Computed properties of Fe6NiPt (P4/mmm)

Fe6NiPt was built from Fe6CoPt (P4/mmm; itself made from Fe3Co by substitution) by replacing Co by Ni.

How was it computed?
We optimised the atoms and lattice with plane-wave PBEsol in VASP, keeping the symmetry. For comparison we relaxed it with the machine-learned potential PET-OMat-S.

Computing times, on virtual CPUs of a shared server
Method | k-points | One run
PBEsol (VASP) | 9×9×6 | 4.4 min on 2 CPUs
PET-OMat-S | n/a | 1 s on 1 CPU
One run is the wall time to compute the 8-atom cell from scratch, at fixed geometry with those k-points, plus any analysis of its bands, orbitals and charges, which differs between methods.

The density of states is a broadened average over interpolated bands, and can be 20% or more from the value at the Fermi level itself. Bulk Fe6NiPt was computed with parallel spins. At its relaxed geometry under PBEsol, the lower of two antiparallel starts ends about 55 meV per magnetic atom higher, and no other order was tried.

Where are the atoms?
The crystal is tetragonal (P4/mmm). Its primitive cell in extended XYZ format, in Å:
8
Lattice="-3.8985 0 0 0 -3.8985 0 0 0 6.2136" pbc="T T T"
Fe -1.949 -1.949 0
Fe -1.949 0 1.633
Fe 0 -1.949 1.633
Fe -1.949 -1.949 3.107
Fe -1.949 0 4.58
Fe 0 -1.949 4.58
Ni 0 0 3.107
Pt 0 0 0

What is known of its stability?
At 0 K, PET-OMat-S finds no imaginary vibration in a supercell of 64 atoms.

What does the calculation predict?
Formation energy (eV/atom): PBEsol gives 0.011, PET-OMat-S gives −0.021
Spin moment per atom (μB): PBEsol gives 2.11
Volume per atom (Å³): PBEsol gives 11.80, PET-OMat-S gives 12.26
Bulk modulus (GPa): PET-OMat-S gives 135
Density of states at E_F (states/eV per atom): PBEsol gives 0.98

It has no band gap in PBEsol, and the states at the Fermi level are mainly Fe d.